Relaxed structures: Al2Si2O7

One point defect at a time was put into Al2Si2O7: O vacancy (site 3 of 4); Al vacancy; Si-on-Al antisite. The perfect cell has 44 atoms. Its lattice was held, and the atoms relaxed.

A neutral O vacancy (site 3 of 4) in Al2Si2O7 (P21/c), 44-atom cell, relaxed in r2SCAN:
{"group": "P-1", "cell": {"a": 6.25, "b": 7.94, "c": 9.293, "alpha": 90.0, "beta": 90.0, "gamma": 97.15}, "sites": [["Al", "2i", 0.0036, 0.1469, 0.8202], ["Al", "2i", 0.2488, 0.8993, 0.6854], ["Al", "2i", 0.2567, 0.6085, 0.3097], ["Al", "2i", 0.4995, 0.6518, 0.8069], ["O", "1c", 0, 0.5, 0], ["O", "2i", 0.0228, 0.1769, 0.0075], ["O", "2i", 0.0338, 0.3467, 0.7121], ["O", "2i", 0.0416, 0.0447, 0.2981], ["O", "2i", 0.2009, 0.6984, 0.7878], ["O", "2i", 0.2166, 0.4024, 0.2103], ["O", "2i", 0.2273, 0.5655, 0.4958], ["O", "2i", 0.2485, 0.2408, 0.5064], ["O", "2i", 0.2751, 0.9202, 0.4978], ["O", "2i", 0.2892, 0.0852, 0.8061], ["O", "2i", 0.2952, 0.8106, 0.1949], ["O", "2i", 0.4505, 0.4489, 0.7063], ["O", "2i", 0.4613, 0.1465, 0.2926], ["O", "2i", 0.4808, 0.2972, 0.0112], ["Si", "2i", 0.0106, 0.3408, 0.1045], ["Si", "2i", 0.2361, 0.408, 0.6008], ["Si", "2i", 0.2583, 0.0832, 0.4005], ["Si", "2i", 0.4971, 0.1287, 0.9187]]}

A neutral O vacancy (site 3 of 4) in Al2Si2O7 (P21/c), 44-atom cell, relaxed in PBEsol:
{"group": "P-1", "cell": {"a": 6.265, "b": 7.949, "c": 9.312, "alpha": 90.0, "beta": 90.0, "gamma": 97.08}, "sites": [["Al", "2i", 0.0039, 0.146, 0.8211], ["Al", "2i", 0.249, 0.899, 0.6847], ["Al", "2i", 0.2566, 0.6094, 0.3102], ["Al", "2i", 0.4997, 0.6514, 0.8072], ["O", "1c", 0, 0.5, 0], ["O", "2i", 0.0226, 0.1751, 0.009], ["O", "2i", 0.0336, 0.3465, 0.713], ["O", "2i", 0.0406, 0.0454, 0.2981], ["O", "2i", 0.2019, 0.6972, 0.7869], ["O", "2i", 0.2167, 0.4023, 0.2113], ["O", "2i", 0.2262, 0.5662, 0.4965], ["O", "2i", 0.2495, 0.2396, 0.5073], ["O", "2i", 0.2762, 0.9176, 0.4965], ["O", "2i", 0.2889, 0.0851, 0.806], ["O", "2i", 0.2943, 0.8117, 0.1952], ["O", "2i", 0.4514, 0.448, 0.7067], ["O", "2i", 0.4613, 0.1456, 0.2914], ["O", "2i", 0.4803, 0.298, 0.0104], ["Si", "2i", 0.0104, 0.3406, 0.1051], ["Si", "2i", 0.236, 0.4079, 0.6012], ["Si", "2i", 0.2586, 0.0822, 0.4003], ["Si", "2i", 0.4975, 0.1282, 0.9188]]}

A neutral Al vacancy in Al2Si2O7 (P21/c), 44-atom cell, spin-polarized, relaxed in r2SCAN:
43
Lattice="-3.7896 0 -4.9702 5.6659 0 -5.5627 0 -9.2933 0" pbc="T T T"
Al 1.002 -1.733 -9.668
Al 2.305 -6.391 -8.728
O 2.678 -4.674 -8.597
O 3.753 -0.019 -7.967
O 0.988 -7.303 -7.896
O 1.795 -1.903 -7.886
O -0.774 -9.172 -7.551
O 3.086 -6.692 -7.006
O 0.318 -4.681 -7.032
Al 0.519 -2.938 -7.05
Si 2.856 -0.976 -7.027
Si -1.785 -0.916 -6.856
O -1.67 -6.581 -6.744
Si 4.143 -5.597 -6.425
O 3.811 -1.918 -6.172
Al 1.769 -7.573 -6.104
Si -0.547 -5.589 -6.061
O -0.778 -1.996 -6.149
O 1.921 -0.005 -6.144
O -2.689 -0.029 -5.853
Al -2.914 -7.564 -5.829
O 5.327 -6.4 -5.598
O 3.354 -4.589 -5.496
O 1.315 -2.806 -5.324
O 0.487 -6.582 -5.233
O -1.404 -4.673 -5.063
O -3.292 -2.712 -4.796
O 4.626 -9.251 -4.657
O -0.326 -9.287 -4.501
Si 2.43 -3.703 -4.506
Al 0.084 -1.72 -4.47
O 2.608 -7.382 -4.409
O -2.147 -7.375 -4.1
Si -2.235 -3.719 -4.087
Si 3.753 -8.33 -3.703
O 3.507 -2.724 -3.747
O 1.625 -4.702 -3.564
Al 1.328 -6.409 -3.495
O -1.267 -2.535 -3.543
Si -1.072 -8.404 -3.398
O 1.069 -1.615 -2.981
O 0.069 -7.496 -2.62
O -0.792 -4.879 -2.147

A neutral Al vacancy in Al2Si2O7 (P21/c), 44-atom cell, spin-polarized, relaxed in PBEsol:
43
Lattice="-3.8024 0 -4.9797 5.6756 0 -5.5661 0 -9.3121 0" pbc="T T T"
Al 1.011 -1.741 -9.683
Al 2.302 -6.403 -8.746
O 2.695 -4.669 -8.577
O 3.76 -0.016 -7.962
O 0.973 -7.309 -7.906
O 1.79 -1.903 -7.899
O -0.774 -9.179 -7.532
O 0.317 -4.694 -7.056
Al 0.509 -2.939 -7.054
O 3.079 -6.714 -7.019
Si 2.851 -0.975 -7.031
O -1.685 -6.598 -6.761
Si -1.798 -0.918 -6.849
Si 4.159 -5.603 -6.469
O 3.797 -1.934 -6.164
Al 1.758 -7.588 -6.113
Si -0.562 -5.597 -6.073
O -0.783 -2.001 -6.134
O 1.901 -0.011 -6.144
O -2.73 -0.04 -5.857
O 5.335 -6.404 -5.603
O 3.378 -4.589 -5.522
O 1.322 -2.812 -5.343
O 0.479 -6.59 -5.235
O -1.42 -4.677 -5.077
O -3.327 -2.751 -4.795
O 4.623 -9.27 -4.665
O -0.316 -9.302 -4.505
Si 2.449 -3.704 -4.525
Al 0.09 -1.724 -4.453
O 2.593 -7.398 -4.416
O -2.159 -7.391 -4.113
Si -2.209 -3.694 -4.079
Si 3.748 -8.344 -3.705
O 3.523 -2.727 -3.748
O 1.645 -4.703 -3.569
Al 1.315 -6.41 -3.496
O -1.217 -2.549 -3.503
Si -1.076 -8.423 -3.406
O 1.121 -1.643 -2.997
O 0.059 -7.498 -2.616
O -0.842 -4.925 -2.242
Al 0.87 -7.588 -0.857

A neutral Si-on-Al antisite in Al2Si2O7 (P21/c), 44-atom cell, spin-polarized, relaxed in r2SCAN:
44
Lattice="-3.7896 0 -4.9702 5.6659 0 -5.5627 0 -9.2933 0" pbc="T T T"
Al 1.005 -1.756 -9.637
Al 2.313 -6.385 -8.742
O 2.561 -4.665 -8.694
O 1.041 -7.367 -7.903
O 1.811 -1.91 -7.909
O -0.719 -9.155 -7.494
O 0.257 -4.668 -7.071
Al 0.492 -2.936 -7.058
Si 2.894 -0.963 -7.111
O 3.114 -6.646 -7.025
Si -1.804 -0.879 -6.874
O -1.669 -6.58 -6.744
O 3.995 -2.044 -6.444
Si 4.126 -5.606 -6.283
Al 1.798 -7.591 -6.115
Si -0.555 -5.584 -6.062
O -0.803 -1.984 -6.128
O 2.066 -0.032 -6.127
O -2.767 -0.025 -5.918
O 5.262 -6.523 -5.537
O 1.345 -2.794 -5.374
O 0.529 -6.544 -5.258
O 3.23 -4.727 -5.313
O -1.402 -4.647 -5.07
O -3.386 -2.766 -4.854
O 4.525 -0.03 -4.701
O -0.259 -9.232 -4.538
Al 0.125 -1.653 -4.504
O 2.606 -7.386 -4.394
Si 2.349 -3.704 -4.434
O -2.131 -7.358 -4.126
Si -2.285 -3.719 -4.111
O 3.508 -2.718 -3.797
Si 3.754 -8.348 -3.704
Si -1.021 -8.366 -3.46
Al 1.337 -6.383 -3.493
O 1.468 -4.63 -3.478
O -1.145 -2.7 -3.417
O 1.175 -1.605 -3.076
O 0.033 -7.388 -2.634
O -1.862 -0.044 -2.491
Si -0.455 -2.963 -1.777
O -0.764 -4.574 -1.679
Al 0.857 -7.58 -0.868

A neutral Si-on-Al antisite in Al2Si2O7 (P21/c), 44-atom cell, spin-polarized, relaxed in PBEsol:
44
Lattice="-3.8024 0 -4.9797 5.6756 0 -5.5661 0 -9.3121 0" pbc="T T T"
Al 1.001 -1.752 -9.661
Al 2.308 -6.392 -8.751
O 2.543 -4.663 -8.695
O 1.031 -7.381 -7.904
O 1.816 -1.918 -7.932
O -0.738 -9.187 -7.523
O 0.258 -4.68 -7.088
Al 0.495 -2.941 -7.07
Si 2.899 -0.969 -7.117
O 3.113 -6.665 -7.037
Si -1.816 -0.889 -6.874
O -1.673 -6.602 -6.761
O 4.004 -2.051 -6.445
Si 4.129 -5.617 -6.292
Al 1.794 -7.613 -6.123
Si -0.559 -5.596 -6.072
O -0.806 -1.995 -6.129
O 2.059 -0.042 -6.125
O -2.778 -0.03 -5.912
O 5.268 -6.538 -5.533
O 1.348 -2.788 -5.381
O 0.526 -6.56 -5.257
O 3.233 -4.737 -5.31
O -1.413 -4.664 -5.074
O -3.394 -2.769 -4.887
O 4.544 -0.018 -4.723
O -0.242 -9.244 -4.548
Al 0.115 -1.659 -4.505
O 2.61 -7.393 -4.407
Si 2.35 -3.705 -4.43
O -2.136 -7.364 -4.138
Si -2.296 -3.724 -4.115
O 3.512 -2.709 -3.794
Si 3.76 -8.363 -3.716
Si -1.021 -8.377 -3.467
Al 1.339 -6.389 -3.497
O 1.46 -4.628 -3.467
O -1.154 -2.694 -3.43
O 1.149 -1.654 -3.043
O 0.032 -7.397 -2.628
O -1.865 -0.042 -2.497
Si -0.425 -2.971 -1.785
O -0.769 -4.591 -1.703
Al 0.857 -7.596 -0.867
